Relaxed structures: Zn2SSe

The crystal structure of Zn2SSe was changed from P3m1 to P-4m2 or R3m. The composition was held, and the atoms and the lattice relaxed within each structure's symmetry.

Zn2SSe (P3m1), relaxed in PBE+D3 (VASP):
{"group": "P3m1", "cell": {"a": 3.899, "c": 6.411}, "sites": [["S", "1a", 0, 0, 0.8761], ["Se", "1c", "2/3", "1/3", 0.3724], ["Zn", "1a", 0, 0, 0.5124], ["Zn", "1c", "2/3", "1/3", 0.9891]]}

Zn2SSe (R3m), relaxed in PBE+D3 (VASP):
{"group": "R3m", "cell": {"a": 3.905, "c": 19.154}, "sites": [["S", "3a", 0, 0, 0.8745], ["Se", "3a", 0, 0, 0.3757], ["Zn", "3a", 0, 0, 0.5037], ["Zn", "3a", 0, 0, 0.9961]]}
